Relaxed structures: LiBa2AlS4

Films of LiBa2AlS4 were cut with (001) or (100) faces. Each has the bulk's composition, and bare surfaces. The in-plane lattice was held at the bulk's, and all atoms relaxed.

LiBa2AlS4 (P21/m), relaxed in r2SCAN+D4:
{"group": "P2_1/m", "cell": {"a": 7.214, "b": 6.956, "c": 8.219, "beta": 106.53}, "sites": [["Al", "2e", 0.2202, 0.75, 0.8028], ["Ba", "2e", 0.2398, 0.25, 0.0594], ["Ba", "2e", 0.259, 0.25, 0.5645], ["Li", "2e", 0.2171, 0.75, 0.3052], ["S", "2e", 0.3907, 0.75, 0.0803], ["S", "2e", 0.3996, 0.75, 0.6158], ["S", "4f", 0.0131, 0.503, 0.7466]]}

The (001) surface of LiBa2AlS4 (P21/m), 15.6 Å film, relaxed in HSE06:
32
Lattice="7.2181 0 0 0 6.9815 0 0 0 27.6532" pbc="T T F"
Ba 0.591 1.745 6.714
S 1.361 5.236 6.834
S 5.61 0.038 7.893
S 5.61 3.453 7.893
Li 4.142 1.745 8.082
Al 6.916 5.236 8.298
Ba 3.284 5.236 9.226
S 2.179 1.745 9.304
Ba 6.476 1.745 10.461
S 0.288 5.236 10.514
Al 2.813 1.745 11.5
S 4.164 0.014 11.845
S 4.164 3.477 11.845
Li 5.715 5.236 12.222
S 1.099 1.745 12.971
Ba 1.99 5.236 13.264
Ba 5.387 1.745 14.389
S 6.279 5.236 14.682
Li 1.662 1.745 15.431
S 3.214 3.505 15.808
S 3.214 6.967 15.808
Al 4.565 5.236 16.153
S 7.09 1.745 17.139
Ba 0.901 5.236 17.192
S 5.198 5.236 18.349
Ba 4.093 1.745 18.427
Al 0.462 1.745 19.355
Li 3.235 5.236 19.571
S 1.767 3.528 19.76
S 1.767 6.944 19.76
S 6.017 1.745 20.819
Ba 6.786 5.236 20.939

The (001) surface of LiBa2AlS4 (P21/m), 15.6 Å film, relaxed in PBEsol:
32
Lattice="7.151 0 0 0 6.8835 0 0 0 27.6532" pbc="T T F"
Ba 0.602 1.721 6.759
S 1.398 5.163 6.876
S 5.572 0.046 7.944
S 5.572 3.396 7.944
Li 4.079 1.721 8.079
Al 6.893 5.163 8.351
S 2.14 1.721 9.321
Ba 3.286 5.163 9.275
Ba 6.406 1.721 10.484
S 0.332 5.163 10.566
Al 2.777 1.721 11.515
S 4.137 3.445 11.862
S 4.137 6.881 11.862
Li 5.705 5.163 12.25
S 1.063 1.721 12.986
Ba 1.981 5.163 13.284
Ba 5.328 1.721 14.369
S 6.246 5.163 14.668
Li 1.604 1.721 15.403
S 3.172 0.003 15.791
S 3.172 3.439 15.791
Al 4.532 5.163 16.138
S 6.977 1.721 17.087
Ba 0.903 5.163 17.169
S 5.169 5.163 18.332
Ba 4.023 1.721 18.378
Al 0.415 1.721 19.302
Li 3.23 5.163 19.574
S 1.736 3.487 19.709
S 1.736 6.838 19.709
S 5.911 1.721 20.777
Ba 6.707 5.163 20.894

The (001) surface of LiBa2AlS4 (P21/m), 15.6 Å film, relaxed in r2SCAN:
32
Lattice="7.2344 0 0 0 6.9907 0 0 0 27.6532" pbc="T T F"
Ba 0.601 1.748 6.692
S 1.366 5.243 6.822
S 5.622 0.034 7.878
S 5.622 3.461 7.878
Li 4.149 1.748 8.045
Al 6.929 5.243 8.281
Ba 3.293 5.243 9.226
S 2.191 1.748 9.297
Ba 6.489 1.748 10.45
S 0.282 5.243 10.503
Al 2.824 1.748 11.497
S 4.172 0.014 11.845
S 4.172 3.481 11.845
Li 5.725 5.243 12.222
S 1.104 1.748 12.966
Ba 1.984 5.243 13.264
Ba 5.41 1.748 14.389
S 6.29 5.243 14.687
Li 1.669 1.748 15.431
S 3.222 3.51 15.808
S 3.222 6.976 15.808
Al 4.57 5.243 16.156
S 7.112 1.748 17.15
Ba 0.905 5.243 17.203
Ba 4.101 1.748 18.427
S 5.203 5.243 18.356
Al 0.465 1.748 19.372
Li 3.245 5.243 19.608
S 1.772 3.53 19.776
S 1.772 6.956 19.776
S 6.028 1.748 20.831
Ba 6.793 5.243 20.961

The (001) surface of LiBa2AlS4 (P21/m), 15.6 Å film, relaxed in r2SCAN+D4:
32
Lattice="7.2139 0 0 0 6.9562 0 0 0 27.6532" pbc="T T F"
Ba 0.605 1.739 6.702
S 1.369 5.217 6.839
S 5.604 0.035 7.892
S 5.604 3.443 7.892
Li 4.13 1.739 8.054
Al 6.913 5.217 8.299
Ba 3.287 5.217 9.245
S 2.183 1.739 9.309
Ba 6.468 1.739 10.458
S 0.283 5.217 10.518
Al 2.815 1.739 11.505
S 4.163 0.01 11.853
S 4.163 3.468 11.853
Li 5.715 5.217 12.232
S 1.097 1.739 12.972
Ba 1.975 5.217 13.27
Ba 5.398 1.739 14.383
S 6.276 5.217 14.681
Li 1.658 1.739 15.421
S 3.21 3.488 15.8
S 3.21 6.946 15.8
Al 4.558 5.217 16.148
S 7.09 1.739 17.135
Ba 0.905 5.217 17.195
S 5.191 5.217 18.345
Ba 4.086 1.739 18.409
Al 0.46 1.739 19.354
Li 3.243 5.217 19.599
S 1.769 3.514 19.761
S 1.769 6.921 19.761
S 6.004 1.739 20.814
Ba 6.769 5.217 20.951

The (100) surface of LiBa2AlS4 (P21/m), 13.7 Å film, relaxed in HSE06:
32
Lattice="6.9815 0 0 0 8.2286 0 0 0 25.3874" pbc="T T F"
S 1.745 1.921 6.583
S 1.745 6.282 6.694
Ba 5.236 2.05 7.646
Li 1.745 4.074 7.615
Al 1.745 0.019 7.683
Ba 5.236 6.175 7.738
S 3.503 0.04 9.181
S 6.97 0.04 9.181
S 3.551 4.066 9.338
S 6.921 4.066 9.338
Li 5.236 0.003 10.816
Al 5.236 4.095 10.833
Ba 1.745 6.166 10.825
Ba 1.745 2.049 10.959
S 5.236 6.022 11.995
S 5.236 2.19 12.052
S 1.745 8.092 13.335
S 1.745 4.26 13.393
Ba 5.236 0.004 14.429
Li 1.745 2.05 14.572
Ba 5.236 4.117 14.562
Al 1.745 6.187 14.554
S 0.06 6.216 16.049
S 3.43 6.216 16.049
S 0.012 2.013 16.206
S 3.479 2.013 16.206
Ba 1.745 4.107 17.65
Ba 1.745 0.003 17.742
Al 5.236 2.035 17.704
Li 5.236 6.208 17.772
S 5.236 4.001 18.693
S 5.236 0.132 18.804

The (100) surface of LiBa2AlS4 (P21/m), 13.7 Å film, relaxed in PBEsol:
32
Lattice="6.8835 0 0 0 8.1639 0 0 0 25.3874" pbc="T T F"
S 1.721 1.921 6.621
S 1.721 6.219 6.753
Al 1.721 0.026 7.734
Ba 5.163 2.041 7.687
Li 1.721 4.039 7.669
Ba 5.163 6.128 7.784
S 3.471 0.048 9.229
S 6.855 0.048 9.229
S 3.492 4.035 9.362
S 6.834 4.035 9.362
Ba 1.721 6.123 10.823
Li 5.163 0.005 10.878
Al 5.163 4.064 10.874
Ba 1.721 2.035 10.97
S 5.163 5.988 12.042
S 5.163 2.16 12.094
S 1.721 4.213 13.346
S 1.721 8.041 13.294
Ba 5.163 0.003 14.417
Li 1.721 2.033 14.509
Al 1.721 6.138 14.514
Ba 5.163 4.078 14.564
S 0.05 6.167 16.026
S 3.392 6.167 16.026
S 0.029 1.989 16.158
S 3.413 1.989 16.158
Ba 1.721 4.073 17.604
Al 5.163 2.011 17.653
Li 5.163 6.163 17.719
Ba 1.721 8.16 17.7
S 5.163 3.982 18.634
S 5.163 0.116 18.766

The (100) surface of LiBa2AlS4 (P21/m), 13.7 Å film, relaxed in r2SCAN:
32
Lattice="6.9907 0 0 0 8.2496 0 0 0 25.3874" pbc="T T F"
S 1.748 1.924 6.574
S 1.748 6.301 6.692
Ba 5.243 2.056 7.62
Li 1.748 4.084 7.613
Al 1.748 0.022 7.681
Ba 5.243 6.192 7.715
S 3.507 0.044 9.175
S 6.98 0.044 9.175
S 3.554 4.075 9.331
S 6.932 4.075 9.331
Li 5.243 0.005 10.808
Al 5.243 4.105 10.822
Ba 1.748 6.182 10.822
Ba 1.748 2.056 10.968
S 5.243 2.199 12.046
S 5.243 6.035 11.987
S 1.748 8.11 13.341
S 1.748 4.273 13.401
Ba 5.243 0.003 14.419
Li 1.748 2.054 14.579
Ba 5.243 4.127 14.565
Al 1.748 6.203 14.565
S 0.059 6.233 16.057
S 3.436 6.233 16.057
S 0.011 2.015 16.213
S 3.484 2.015 16.213
Al 5.243 2.037 17.707
Ba 1.748 4.116 17.672
Ba 1.748 0.003 17.767
Li 5.243 6.225 17.775
S 5.243 4.007 18.695
S 5.243 0.135 18.814

The (100) surface of LiBa2AlS4 (P21/m), 13.7 Å film, relaxed in r2SCAN+D4:
32
Lattice="6.9562 0 0 0 8.2186 0 0 0 25.3874" pbc="T T F"
S 1.739 1.92 6.578
S 1.739 6.275 6.697
Ba 5.217 2.051 7.616
Li 1.739 4.068 7.624
Al 1.739 0.023 7.692
Ba 5.217 6.168 7.712
S 3.492 0.045 9.183
S 6.942 0.045 9.183
S 3.533 4.06 9.335
S 6.902 4.06 9.335
Li 5.217 0.005 10.814
Al 5.217 4.09 10.825
Ba 1.739 6.161 10.829
Ba 1.739 2.048 10.979
S 5.217 2.187 12.048
S 5.217 6.017 11.991
S 1.739 8.083 13.339
S 1.739 4.253 13.397
Ba 5.217 0.003 14.409
Li 1.739 2.046 14.573
Ba 5.217 4.109 14.558
Al 1.739 6.179 14.563
S 0.055 6.209 16.052
S 3.424 6.209 16.052
S 0.014 2.006 16.204
S 3.464 2.006 16.204
Al 5.217 2.028 17.696
Ba 1.739 4.101 17.675
Ba 1.739 0 17.771
Li 5.217 6.201 17.763
S 5.217 3.994 18.69
S 5.217 0.131 18.809
